Relaxed structures: Cu2PBr

In Cu2PBr, every Cu atom was replaced by Co, Ni or Zn. Each began in the structure of Cu2PBr, and the atoms and the lattice relaxed within its symmetry.

Cu2PBr (P-6m2), unstable to distortion according to a learned potential, relaxed in rev-vdW-DF2 (VASP):
{"group": "P-6m2", "cell": {"a": 3.95, "c": 18.41}, "sites": [["Br", "1c", "1/3", "2/3", 0], ["Br", "2g", 0, 0, 0.183], ["Cu", "1d", "1/3", "2/3", 0.5], ["Cu", "1e", "2/3", "1/3", 0], ["Cu", "2h", "1/3", "2/3", 0.1486], ["Cu", "2i", "2/3", "1/3", 0.3734], ["P", "1f", "2/3", "1/3", 0.5], ["P", "2g", 0, 0, 0.3608]]}

Co2PBr (P-6m2), spin-polarized, unstable to distortion according to a learned potential, relaxed in rev-vdW-DF2 (VASP):
{"group": "P-6m2", "cell": {"a": 3.717, "c": 18.291}, "sites": [["Br", "1c", "1/3", "2/3", 0], ["Br", "2g", 0, 0, 0.1877], ["Co", "1d", "1/3", "2/3", 0.5], ["Co", "1e", "2/3", "1/3", 0], ["Co", "2h", "1/3", "2/3", 0.1292], ["Co", "2i", "2/3", "1/3", 0.3875], ["P", "1f", "2/3", "1/3", 0.5], ["P", "2g", 0, 0, 0.3608]]}

Ni2PBr (P-6m2), spin-polarized, unstable to distortion according to a learned potential, relaxed in rev-vdW-DF2 (VASP):
{"group": "P-6m2", "cell": {"a": 3.779, "c": 17.815}, "sites": [["Br", "1c", "1/3", "2/3", 0], ["Br", "2g", 0, 0, 0.19], ["Ni", "1d", "1/3", "2/3", 0.5], ["Ni", "1e", "2/3", "1/3", 0], ["Ni", "2h", "1/3", "2/3", 0.1356], ["Ni", "2i", "2/3", "1/3", 0.3797], ["P", "1f", "2/3", "1/3", 0.5], ["P", "2g", 0, 0, 0.3553]]}

Ni2PBr (P-6m2), held on the lattice of Cu2PBr, spin-polarized, relaxed in rev-vdW-DF2 (VASP):
{"group": "P-6m2", "cell": {"a": 3.95, "c": 18.412}, "sites": [["Br", "1c", "1/3", "2/3", 0], ["Br", "2g", 0, 0, 0.1794], ["Ni", "1d", "1/3", "2/3", 0.5], ["Ni", "1e", "2/3", "1/3", 0], ["Ni", "2h", "1/3", "2/3", 0.1347], ["Ni", "2i", "2/3", "1/3", 0.3849], ["P", "1f", "2/3", "1/3", 0.5], ["P", "2g", 0, 0, 0.3675]]}
